Relaxed structures: NaBeAs

Superlattices of NaBeAs and NaBeSb were built with (0001) interfaces. Each has n planes of As and then n of Sb, and n was varied. Indices refer to the conventional cell of the ordered crystal (P63/mmc). Each stands free: its atoms and lattice relaxed, so the two kinds of layer share one in-plane lattice. The two pure crystals are given unstrained, in the same structure.

NaBeAs (P63/mmc), relaxed in r2SCAN+D3(BJ) (our DFT code):
{"group": "P6_3/mmc", "cell": {"a": 3.795, "c": 8.716}, "sites": [["As", "2c", "1/3", "2/3", 0.25], ["Be", "2d", "1/3", "2/3", 0.75], ["Na", "2a", 0, 0, 0]]}

NaBeAs (P63/mmc), relaxed in MS0 (VASP):
{"group": "P6_3/mmc", "cell": {"a": 3.808, "c": 8.902}, "sites": [["As", "2c", "1/3", "2/3", 0.25], ["Be", "2d", "1/3", "2/3", 0.75], ["Na", "2a", 0, 0, 0]]}

Na2Be2SbAs (P-6m2), 1 + 1 superlattice, relaxed in r2SCAN (our DFT code):
{"group": "P-6m2", "cell": {"a": 3.998, "c": 9.073}, "sites": [["As", "1c", "1/3", "2/3", 0], ["Be", "1a", 0, 0, 0], ["Be", "1d", "1/3", "2/3", 0.5], ["Na", "2i", "2/3", "1/3", 0.2407], ["Sb", "1b", 0, 0, 0.5]]}

Na2Be2SbAs (P-6m2), 1 + 1 superlattice, relaxed in PBEsol (our DFT code):
{"group": "P-6m2", "cell": {"a": 3.982, "c": 9.009}, "sites": [["As", "1c", "1/3", "2/3", 0], ["Be", "1a", 0, 0, 0], ["Be", "1d", "1/3", "2/3", 0.5], ["Na", "2i", "2/3", "1/3", 0.2407], ["Sb", "1b", 0, 0, 0.5]]}

Na2Be2SbAs (P-6m2), 1 + 1 superlattice, relaxed in LDA (VASP):
{"group": "P-6m2", "cell": {"a": 3.954, "c": 8.771}, "sites": [["As", "1c", "1/3", "2/3", 0], ["Be", "1a", 0, 0, 0], ["Be", "1d", "1/3", "2/3", 0.5], ["Na", "2i", "2/3", "1/3", 0.2404], ["Sb", "1b", 0, 0, 0.5]]}

Na2Be2SbAs (P-6m2), 1 + 1 superlattice, relaxed in r2SCAN+D3(BJ) (our DFT code):
{"group": "P-6m2", "cell": {"a": 3.978, "c": 8.883}, "sites": [["As", "1c", "1/3", "2/3", 0], ["Be", "1a", 0, 0, 0], ["Be", "1d", "1/3", "2/3", 0.5], ["Na", "2i", "2/3", "1/3", 0.2405], ["Sb", "1b", 0, 0, 0.5]]}

Na2Be2SbAs (P-6m2), 1 + 1 superlattice, relaxed in MS0 (VASP):
{"group": "P-6m2", "cell": {"a": 3.989, "c": 9.077}, "sites": [["As", "1c", "1/3", "2/3", 0], ["Be", "1a", 0, 0, 0], ["Be", "1d", "1/3", "2/3", 0.5], ["Na", "2i", "2/3", "1/3", 0.2413], ["Sb", "1b", 0, 0, 0.5]]}

Na2Be2SbAs (P-3m1), 2 + 2 superlattice, relaxed in PBEsol (our DFT code):
{"group": "P-3m1", "cell": {"a": 3.983, "c": 18.008}, "sites": [["As", "2d", "1/3", "2/3", 0.3797], ["Be", "2d", "1/3", "2/3", 0.1293], ["Be", "2d", "1/3", "2/3", 0.6204], ["Na", "1a", 0, 0, 0], ["Na", "1b", 0, 0, 0.5], ["Na", "2c", 0, 0, 0.2594], ["Sb", "2d", "1/3", "2/3", 0.8703]]}

Na2Be2SbAs (P-3m1), 2 + 2 superlattice, relaxed in r2SCAN+D3(BJ) (our DFT code):
{"group": "P-3m1", "cell": {"a": 3.978, "c": 17.758}, "sites": [["As", "2d", "1/3", "2/3", 0.3798], ["Be", "2d", "1/3", "2/3", 0.1294], ["Be", "2d", "1/3", "2/3", 0.6203], ["Na", "1a", 0, 0, 0], ["Na", "1b", 0, 0, 0.5], ["Na", "2c", 0, 0, 0.2596], ["Sb", "2d", "1/3", "2/3", 0.8702]]}

NaBeSb (P63/mmc), relaxed in r2SCAN+D3(BJ) (our DFT code):
{"group": "P6_3/mmc", "cell": {"a": 4.133, "c": 9.077}, "sites": [["Be", "2d", "1/3", "2/3", 0.75], ["Na", "2a", 0, 0, 0], ["Sb", "2c", "1/3", "2/3", 0.25]]}

NaBeSb (P63/mmc), relaxed in MS0 (VASP):
{"group": "P6_3/mmc", "cell": {"a": 4.154, "c": 9.331}, "sites": [["Be", "2d", "1/3", "2/3", 0.75], ["Na", "2a", 0, 0, 0], ["Sb", "2c", "1/3", "2/3", 0.25]]}
